ZrTiV2O8 (C222)

This crystal was built from HfTiV2O8 (C222; itself made from TiO2 by substitution) by replacing Hf by Zr.

We optimised the atoms and lattice with plane-wave PBEsol in VASP, keeping the symmetry. For comparison we relaxed it with the machine-learned potential SevenNet-0.

Computing times, on virtual CPUs of a shared server
Method | k-points | One run
PBEsol (VASP) | 7×7×6 | 1.9 min on 8 CPUs
SevenNet-0 | n/a | under 1 s on 1 CPU
One run is the wall time to compute the 12-atom cell from scratch, at fixed geometry with those k-points, plus any analysis of its bands, orbitals and charges, which differs between methods.

A machine-learned potential finds that this structure, once disturbed, distorts and gains at least 12 meV per atom. The density of states is a broadened average over interpolated bands, and can be 20% or more from the value at the Fermi level itself. PBEsol often misses the gap of magnetic compounds like this one. Bulk ZrTiV2O8 was computed with parallel spins. At its relaxed geometry under PBEsol, one antiparallel start ends about 70 meV per magnetic atom higher, and no other order was tried.

data_ZrTiV2O8
_symmetry_space_group_name_H-M 'C222'
_symmetry_Int_Tables_number 21
_cell_length_a 5.355
_cell_length_b 9.75
_cell_length_c 5.364
_cell_angle_alpha 90
_cell_angle_beta 90
_cell_angle_gamma 90
loop_
_atom_site_label
_atom_site_fract_x
_atom_site_fract_y
_atom_site_fract_z
O1 0.2579 0.0519 0.2605
O2 0 0.2195 0
O3 0 0.2853 0.5
Ti1 0 0.5 0.5
V1 0.25 0.25 0.2543
Zr1 0 0 0

Property | PBEsol | SevenNet-0
Formation energy (eV/atom) | −2.831 | n/a
Spin moment per atom (μB) | 0.16 | n/a
Volume per atom (Å³) | 11.67 | 12.38
Density of states within 0.4 eV of E_F (states/eV per atom) | 0.43 | n/a

It has no band gap in PBEsol, and the states at the Fermi level are mainly V d.

At 0 K, SevenNet-0 finds it unstable, with imaginary vibration at the zone centre (down to 222i cm⁻¹).